Relaxed structures: ReSTe

In ReSTe, every Re atom was replaced by Mo, Ta or Pt. Each began in the structure of ReSTe, and the atoms and the lattice relaxed within its symmetry.

PtSTe (F-43m), relaxed in PBE (VASP):
{"group": "F-43m", "cell": {"a": 10.747}, "sites": [["Pt", "16e", 0.1317, 0.1317, 0.6317], ["S", "16e", 0.1432, 0.1432, 0.8568], ["Te", "16e", 0.1177, 0.1177, 0.3823]]}
